Relaxed structures: Ni8Ge3Si

One point defect at a time was put into Ni8Ge3Si: Ni vacancy (site 1 of 5); Ni vacancy (site 2 of 5). The perfect cell has 36 atoms. Its lattice was held, and the atoms relaxed.

Ni8Ge3Si (Imm2), relaxed in r2SCAN:
{"group": "Imm2", "cell": {"a": 3.95, "b": 10.03, "c": 6.845}, "sites": [["Ge", "2b", 0, 0.5, 0.3353], ["Ge", "4d", 0, 0.2492, 0.6668], ["Ni", "2a", 0, 0, 0.6599], ["Ni", "2b", 0, 0.5, 0.673], ["Ni", "4d", 0, 0.1241, 0], ["Ni", "4d", 0, 0.2393, 0.3334], ["Ni", "4d", 0, 0.3765, 0.0002], ["Si", "2a", 0, 0, 0.3312]]}

Ni8Ge3Si (Imm2), relaxed in r2SCAN+rVV10:
{"group": "Imm2", "cell": {"a": 3.94, "b": 9.986, "c": 6.827}, "sites": [["Ge", "2b", 0, 0.5, 0.3352], ["Ge", "4d", 0, 0.2493, 0.6668], ["Ni", "2a", 0, 0, 0.66], ["Ni", "2b", 0, 0.5, 0.6728], ["Ni", "4d", 0, 0.1241, 0.0002], ["Ni", "4d", 0, 0.2403, 0.3334], ["Ni", "4d", 0, 0.3764, 0.9999], ["Si", "2a", 0, 0, 0.3312]]}

A neutral Ni vacancy (site 1 of 5) in Ni8Ge3Si (Imm2), 36-atom cell, relaxed in r2SCAN:
35
Lattice="0 0 -6.8449 -5.9251 5.0152 3.4224 5.9251 5.0152 3.4224" pbc="T T T"
Ge 0 2.488 -4.386
Ni -2.032 3.774 -3.475
Ni 2.032 3.774 -3.475
Ge -3.957 5.015 -2.298
Ge 3.957 5.015 -2.298
Ge 0 5.091 -2.276
Ge -1.725 2.543 -1.292
Ge 1.725 2.543 -1.292
Ni -1.978 4.968 -1.099
Ni 1.978 4.968 -1.099
Ge -2.012 7.528 -1.123
Ge 2.012 7.528 -1.123
Ni 0 1.264 -0.086
Ni 0 3.772 -0.044
Ni -4.04 6.278 -0.026
Ni 4.04 6.278 -0.026
Ni 0 8.801 0.009
Ni -3.921 3.786 0.063
Ni 3.921 3.786 0.063
Ni 0 6.249 0.081
Ni -1.922 2.557 1.073
Ni 1.922 2.557 1.073
Si -1.965 4.99 1.156
Si 1.965 4.99 1.156
Ni -2.061 7.389 1.201
Ni 2.061 7.389 1.201
Ni -3.94 5.155 2.233
Ni 3.94 5.155 2.233
Ni 0 4.913 2.27
Ge 0 7.505 2.271
Ni 0 9.966 2.344
Ni -1.918 6.263 3.467
Ni 1.918 6.263 3.467
Ni 0 7.628 4.589
Si 0 9.988 4.595

A neutral Ni vacancy (site 1 of 5) in Ni8Ge3Si (Imm2), 36-atom cell, relaxed in PBEsol:
35
Lattice="0 0 -6.8364 -5.9187 4.993 3.4182 5.9187 4.993 3.4182" pbc="T T T"
Ge 0 2.489 -4.379
Ni -2.01 3.756 -3.483
Ni 2.01 3.756 -3.483
Ge -3.949 4.989 -2.296
Ge 3.949 4.989 -2.296
Ge 0 5.052 -2.269
Ge -1.683 2.519 -1.317
Ge 1.683 2.519 -1.317
Ni -1.978 4.921 -1.094
Ni 1.978 4.921 -1.094
Ge -2.014 7.489 -1.113
Ge 2.014 7.489 -1.113
Ni 0 1.251 -0.085
Ni 0 3.76 -0.017
Ni -4.001 6.248 -0.034
Ni 4.001 6.248 -0.034
Ni 0 8.758 0.025
Ni -3.948 3.767 0.061
Ni 3.948 3.767 0.061
Ni 0 6.229 0.074
Ni -1.927 2.539 1.051
Ni 1.927 2.539 1.051
Si -1.962 4.977 1.154
Si 1.962 4.977 1.154
Ni -2.067 7.39 1.219
Ni 2.067 7.39 1.219
Ni -3.935 5.112 2.23
Ni 3.935 5.112 2.23
Ni 0 4.932 2.27
Ge 0 7.486 2.279
Ni 0 9.972 2.333
Ni -1.928 6.235 3.473
Ni 1.928 6.235 3.473
Ni 0 7.568 4.602
Si 0 9.94 4.581

A neutral Ni vacancy (site 1 of 5) in Ni8Ge3Si (Imm2), 36-atom cell, relaxed in r2SCAN+rVV10:
35
Lattice="0 0 -6.8273 -5.9106 4.993 3.4137 5.9106 4.993 3.4137" pbc="T T T"
Ge 0 2.483 -4.373
Ni -2.01 3.756 -3.467
Ni 2.01 3.756 -3.467
Ge -3.946 4.991 -2.291
Ge 3.946 4.991 -2.291
Ge 0 5.058 -2.27
Ge -1.711 2.524 -1.294
Ge 1.711 2.524 -1.294
Ni -1.973 4.938 -1.096
Ni 1.973 4.938 -1.096
Ge -2.009 7.492 -1.117
Ge 2.009 7.492 -1.117
Ni 0 1.256 -0.087
Ni 0 3.757 -0.031
Ni -4.014 6.248 -0.024
Ni 4.014 6.248 -0.024
Ni 0 8.76 0.016
Ni -3.924 3.767 0.058
Ni 3.924 3.767 0.058
Ni 0 6.225 0.073
Ni -1.92 2.543 1.066
Ni 1.92 2.543 1.066
Si -1.961 4.973 1.153
Si 1.961 4.973 1.153
Ni -2.056 7.375 1.203
Ni 2.056 7.375 1.203
Ni -3.931 5.114 2.229
Ni 3.931 5.114 2.229
Ni 0 4.916 2.263
Ge 0 7.478 2.269
Ni 0 9.946 2.333
Ni -1.926 6.236 3.458
Ni 1.926 6.236 3.458
Ni 0 7.581 4.583
Si 0 9.944 4.578

A neutral Ni vacancy (site 2 of 5) in Ni8Ge3Si (Imm2), 36-atom cell, relaxed in r2SCAN:
{"group": "Imm2", "cell": {"a": 10.03, "b": 11.85, "c": 6.845}, "sites": [["Ge", "2b", 0, 0.5, 0.8523], ["Ge", "4c", 0.2463, 0, 0.6728], ["Ge", "4d", 0, 0.1701, 0.8405], ["Ge", "8e", 0.2493, 0.3352, 0.6641], ["Ni", "2a", 0, 0, 0.6716], ["Ni", "4c", 0.1213, 0.5, 0.4831], ["Ni", "4c", 0.1247, 0, 0.0117], ["Ni", "4c", 0.2448, 0, 0.3388], ["Ni", "4d", 0, 0.1742, 0.1854], ["Ni", "4d", 0, 0.336, 0.6466], ["Ni", "8e", 0.1227, 0.3348, 0.9933], ["Ni", "8e", 0.1245, 0.1623, 0.5108], ["Ni", "8e", 0.2279, 0.3303, 0.3309], ["Si", "2a", 0, 0, 0.3357], ["Si", "4d", 0, 0.3557, 0.307]]}

A neutral Ni vacancy (site 2 of 5) in Ni8Ge3Si (Imm2), 36-atom cell, relaxed in PBEsol:
{"group": "Imm2", "cell": {"a": 9.986, "b": 11.837, "c": 6.836}, "sites": [["Ge", "2b", 0, 0.5, 0.8531], ["Ge", "4c", 0.2471, 0, 0.6729], ["Ge", "4d", 0, 0.1702, 0.8411], ["Ge", "8e", 0.2495, 0.3352, 0.664], ["Ni", "2a", 0, 0, 0.673], ["Ni", "4c", 0.1221, 0.5, 0.4846], ["Ni", "4c", 0.1244, 0, 0.0124], ["Ni", "4c", 0.2466, 0, 0.3387], ["Ni", "4d", 0, 0.1754, 0.1875], ["Ni", "4d", 0, 0.3358, 0.644], ["Ni", "8e", 0.123, 0.3342, 0.9922], ["Ni", "8e", 0.1248, 0.1615, 0.5118], ["Ni", "8e", 0.2286, 0.3301, 0.3311], ["Si", "2a", 0, 0, 0.3362], ["Si", "4d", 0, 0.3592, 0.3031]]}

A neutral Ni vacancy (site 2 of 5) in Ni8Ge3Si (Imm2), 36-atom cell, relaxed in r2SCAN+rVV10:
{"group": "Imm2", "cell": {"a": 9.986, "b": 11.821, "c": 6.827}, "sites": [["Ge", "2b", 0, 0.5, 0.8535], ["Ge", "4c", 0.247, 0, 0.6721], ["Ge", "4d", 0, 0.17, 0.8402], ["Ge", "8e", 0.2494, 0.335, 0.6644], ["Ni", "2a", 0, 0, 0.6708], ["Ni", "4c", 0.1215, 0.5, 0.4841], ["Ni", "4c", 0.1246, 0, 0.0109], ["Ni", "4c", 0.2451, 0, 0.3383], ["Ni", "4d", 0, 0.1742, 0.185], ["Ni", "4d", 0, 0.3361, 0.6472], ["Ni", "8e", 0.1229, 0.3349, 0.9939], ["Ni", "8e", 0.1245, 0.1627, 0.51], ["Ni", "8e", 0.2294, 0.3306, 0.3312], ["Si", "2a", 0, 0, 0.3351], ["Si", "4d", 0, 0.3557, 0.3074]]}
